Relaxed structures: PdSe2

Biaxial strain was applied to PdSe2 in the (001) plane. Positive strain is tensile. The atoms and the rest of the lattice relaxed, so that the only stress is the imposed one.

PdSe2 (Pa-3), +1.5% biaxial strain in the (001) plane, relaxed in rVV10:
{"group": "Pbca", "cell": {"a": 6.21, "b": 6.43, "c": 6.43}, "sites": [["Pd", "4a", 0, 0, 0], ["Se", "8c", 0.1121, 0.1122, 0.6113]]}

PdSe2 (Pa-3), +3% biaxial strain in the (001) plane, relaxed in rVV10:
{"group": "Pbca", "cell": {"a": 6.118, "b": 6.525, "c": 6.525}, "sites": [["Pd", "4a", 0, 0, 0], ["Se", "8c", 0.1113, 0.1119, 0.6102]]}

PdSe2 (Pa-3), +4.5% biaxial strain in the (001) plane, relaxed in rVV10:
{"group": "Pbca", "cell": {"a": 6.044, "b": 6.62, "c": 6.62}, "sites": [["Pd", "4a", 0, 0, 0], ["Se", "8c", 0.1104, 0.1114, 0.6089]]}

PdSe2 (Pa-3), +4.5% biaxial strain in the (001) plane, other dimensions held, relaxed in rVV10:
{"group": "Pbca", "cell": {"a": 6.335, "b": 6.62, "c": 6.62}, "sites": [["Pd", "4a", 0, 0, 0], ["Se", "8c", 0.1116, 0.1086, 0.6075]]}
